Relaxed structures: Si6CGe5

One point defect at a time was put into Si6CGe5: Si vacancy (site 3 of 6); Si vacancy (site 6 of 6); C interstitial. The perfect cell has 36 atoms. Its lattice was held, and the atoms relaxed.

A neutral Si vacancy (site 3 of 6) in Si6CGe5 (P3m1), 36-atom cell, relaxed in PBE (GPAW):
{"group": "P31m", "cell": {"a": 6.662, "c": 18.876}, "sites": [["C", "1a", 0, 0, 0.9552], ["C", "2b", "1/3", "2/3", 0.9549], ["Ge", "1a", 0, 0, 0.4454], ["Ge", "2b", "1/3", "2/3", 0.4559], ["Ge", "3c", 0, 0.3314, 0.629], ["Ge", "3c", 0, 0.3338, 0.1141], ["Ge", "3c", 0, 0.6665, 0.8048], ["Ge", "3c", 0, 0.7158, 0.2912], ["Si", "1a", 0, 0, 0.8538], ["Si", "2b", "1/3", "2/3", 0.3276], ["Si", "2b", "1/3", "2/3", 0.8536], ["Si", "3c", 0, 0.3276, 0.4995], ["Si", "3c", 0, 0.3361, 0.9849], ["Si", "3c", 0, 0.6662, 0.6761], ["Si", "3c", 0, 0.6699, 0.1609]]}

A neutral Si vacancy (site 6 of 6) in Si6CGe5 (P3m1), 36-atom cell, relaxed in PBE (GPAW):
{"group": "P31m", "cell": {"a": 6.662, "c": 18.876}, "sites": [["C", "1a", 0, 0, 0.971], ["C", "2b", "1/3", "2/3", 0.9532], ["Ge", "1a", 0, 0, 0.4576], ["Ge", "2b", "1/3", "2/3", 0.4575], ["Ge", "3c", 0, 0.3321, 0.632], ["Ge", "3c", 0, 0.3326, 0.1098], ["Ge", "3c", 0, 0.6663, 0.2833], ["Ge", "3c", 0, 0.6993, 0.8072], ["Si", "1a", 0, 0, 0.329], ["Si", "2b", "1/3", "2/3", 0.3292], ["Si", "2b", "1/3", "2/3", 0.8534], ["Si", "3c", 0, 0.3131, 0.9812], ["Si", "3c", 0, 0.3338, 0.5035], ["Si", "3c", 0, 0.667, 0.1549], ["Si", "3c", 0, 0.6671, 0.6789]]}

A neutral C interstitial in Si6CGe5 (P3m1), 36-atom cell, relaxed in PBE (GPAW):
{"group": "P31m", "cell": {"a": 6.662, "c": 18.876}, "sites": [["C", "1a", 0, 0, 0.6594], ["C", "1a", 0, 0, 0.9592], ["C", "2b", "1/3", "2/3", 0.9564], ["Ge", "1a", 0, 0, 0.4668], ["Ge", "2b", "1/3", "2/3", 0.4546], ["Ge", "3c", 0, 0.335, 0.1133], ["Ge", "3c", 0, 0.3969, 0.6304], ["Ge", "3c", 0, 0.669, 0.8092], ["Ge", "3c", 0, 0.6714, 0.2858], ["Si", "1a", 0, 0, 0.3362], ["Si", "1a", 0, 0, 0.8589], ["Si", "2b", "1/3", "2/3", 0.3279], ["Si", "2b", "1/3", "2/3", 0.8553], ["Si", "3c", 0, 0.3341, 0.9859], ["Si", "3c", 0, 0.3434, 0.5036], ["Si", "3c", 0, 0.6688, 0.158], ["Si", "3c", 0, 0.7307, 0.6831]]}
